YAg2In2 (I4/mmm)

This crystal was built from YAu2Al2 (I4/mmm) by replacing Au by Ag, then replacing Al by In.

Structure relaxed by r2SCAN in our DFT code. Relaxed separately: the hybrid HSE06 (our DFT code), PBEsol (our DFT code) and the machine-learned potential PET-MAD-S 1.6.

Computing times, on virtual CPUs of a shared AMD EPYC server
Method | k-points | One run
r2SCAN (our DFT code) | 9×9×9 | 69 s on 1 CPU
r2SCAN (VASP) | 9×9×9 | not given
PBEsol (our DFT code) | 9×9×9 | 37 s on 1 CPU
v2-sregTM (VASP) | 9×9×9 | not given
revTPSS (VASP) | 9×9×9 | not given
HSE06 (our DFT code) | 7×7×7 | 95 s on 4 CPUs
PET-MAD-S 1.6 | n/a | under 1 s on 1 CPU
One run is the wall time to compute the 5-atom cell from scratch, at fixed geometry with those k-points, plus any analysis of its bands, orbitals and charges, which differs between methods.

A machine-learned potential finds that this structure, once disturbed, distorts and gains at least 26 meV per atom. HSE06 tends to make a metal's bands too wide and its moments too large, so a GGA is often nearer to measurement. The density of states is a broadened average over interpolated bands, and can be 20% or more from the value at the Fermi level itself. The k-mesh alone can make changes of about 3% in the density of states, so its trend here is hardly resolved.

The crystal is tetragonal (I4/mmm). Its primitive cell in extended XYZ format, in Å:
5
Lattice="0 -4.2595 0 -4.2595 0 0 2.1298 -2.1298 -6.3251" pbc="T T T"
In -2.13 -4.26 -3.163
In 0 -2.13 -3.163
Y 0 0 0
Ag -2.13 -2.13 -1.311
Ag 0 -4.26 -5.014

At 0 K, PBEsol finds it unstable against strain.

Formation energy (eV/atom): r2SCAN gives −0.270, HSE06 gives −0.267, PBEsol gives −0.251, PET-MAD-S 1.6 gives −0.272
Volume per atom (Å³): r2SCAN gives 22.95, HSE06 gives 23.23, PBEsol gives 22.34, PET-MAD-S 1.6 gives 22.94
Density of states at E_F (states/eV per atom): r2SCAN gives 0.46, HSE06 gives 0.42, PBEsol gives 0.48
Highest phonon at Γ (cm⁻¹): HSE06 gives 197, PBEsol gives 205, PET-MAD-S 1.6 gives 211

It has no band gap in r2SCAN. It has none in HSE06 either.